Relaxed structures: TiAl7

In TiAl7, every Ti atom was replaced by Nb or Mo. Each began in the structure of TiAl7, and the atoms and the lattice relaxed within its symmetry.

TiAl7 (P2/m), relaxed in BEEF-vdW (VASP):
{"group": "P2/m", "cell": {"a": 4.936, "b": 2.891, "c": 9.236, "beta": 98.95}, "sites": [["Al", "1b", 0, 0.5, 0], ["Al", "1d", 0.5, 0, 0], ["Al", "1h", 0.5, 0.5, 0.5], ["Al", "2m", 0.2459, 0, 0.2479], ["Al", "2n", 0.2498, 0.5, 0.7489], ["Ti", "1c", 0, 0, 0.5]]}

TiAl7 (P2/m), relaxed in LDA (VASP):
{"group": "P2/m", "cell": {"a": 4.88, "b": 2.859, "c": 9.141, "beta": 98.9}, "sites": [["Al", "1b", 0, 0.5, 0], ["Al", "1d", 0.5, 0, 0], ["Al", "1h", 0.5, 0.5, 0.5], ["Al", "2m", 0.2462, 0, 0.2487], ["Al", "2n", 0.2479, 0.5, 0.7472], ["Ti", "1c", 0, 0, 0.5]]}

TiAl7 (P2/m), relaxed in TPSS (VASP):
{"group": "P2/m", "cell": {"a": 4.917, "b": 2.876, "c": 9.211, "beta": 98.96}, "sites": [["Al", "1b", 0, 0.5, 0], ["Al", "1d", 0.5, 0, 0], ["Al", "1h", 0.5, 0.5, 0.5], ["Al", "2m", 0.2462, 0, 0.2483], ["Al", "2n", 0.2493, 0.5, 0.7484], ["Ti", "1c", 0, 0, 0.5]]}

NbAl7 (P2/m), relaxed in PBEsol (our DFT code):
{"group": "P2/m", "cell": {"a": 4.912, "b": 2.888, "c": 9.249, "beta": 98.67}, "sites": [["Al", "1b", 0, 0.5, 0], ["Al", "1d", 0.5, 0, 0], ["Al", "1h", 0.5, 0.5, 0.5], ["Al", "2m", 0.2461, 0, 0.2468], ["Al", "2n", 0.2517, 0.5, 0.7483], ["Nb", "1c", 0, 0, 0.5]]}

NbAl7 (P2/m), relaxed in LDA (SIESTA):
{"group": "P2/m", "cell": {"a": 4.874, "b": 2.863, "c": 9.17, "beta": 98.72}, "sites": [["Al", "1b", 0, 0.5, 0], ["Al", "1d", 0.5, 0, 0], ["Al", "1h", 0.5, 0.5, 0.5], ["Al", "2m", 0.2459, 0, 0.2467], ["Al", "2n", 0.2525, 0.5, 0.7489], ["Nb", "1c", 0, 0, 0.5]]}

MoAl7 (P2/m), relaxed in PBEsol (our DFT code):
{"group": "P2/m", "cell": {"a": 4.833, "b": 2.808, "c": 9.345, "beta": 98.71}, "sites": [["Al", "1b", 0, 0.5, 0], ["Al", "1d", 0.5, 0, 0], ["Al", "1h", 0.5, 0.5, 0.5], ["Al", "2m", 0.2455, 0, 0.2503], ["Al", "2n", 0.2468, 0.5, 0.7406], ["Mo", "1c", 0, 0, 0.5]]}

MoAl7 (P2/m), relaxed in BEEF-vdW (VASP):
{"group": "P2/m", "cell": {"a": 4.854, "b": 2.829, "c": 9.366, "beta": 98.68}, "sites": [["Al", "1b", 0, 0.5, 0], ["Al", "1d", 0.5, 0, 0], ["Al", "1h", 0.5, 0.5, 0.5], ["Al", "2m", 0.2457, 0, 0.2493], ["Al", "2n", 0.2483, 0.5, 0.7424], ["Mo", "1c", 0, 0, 0.5]]}

MoAl7 (P2/m), relaxed in LDA (VASP):
{"group": "P2/m", "cell": {"a": 4.801, "b": 2.792, "c": 9.293, "beta": 98.67}, "sites": [["Al", "1b", 0, 0.5, 0], ["Al", "1d", 0.5, 0, 0], ["Al", "1h", 0.5, 0.5, 0.5], ["Al", "2m", 0.2455, 0, 0.2503], ["Al", "2n", 0.2466, 0.5, 0.7404], ["Mo", "1c", 0, 0, 0.5]]}

MoAl7 (P2/m), relaxed in TPSS (VASP):
{"group": "P2/m", "cell": {"a": 4.842, "b": 2.813, "c": 9.346, "beta": 98.79}, "sites": [["Al", "1b", 0, 0.5, 0], ["Al", "1d", 0.5, 0, 0], ["Al", "1h", 0.5, 0.5, 0.5], ["Al", "2m", 0.2452, 0, 0.25], ["Al", "2n", 0.2482, 0.5, 0.7419], ["Mo", "1c", 0, 0, 0.5]]}
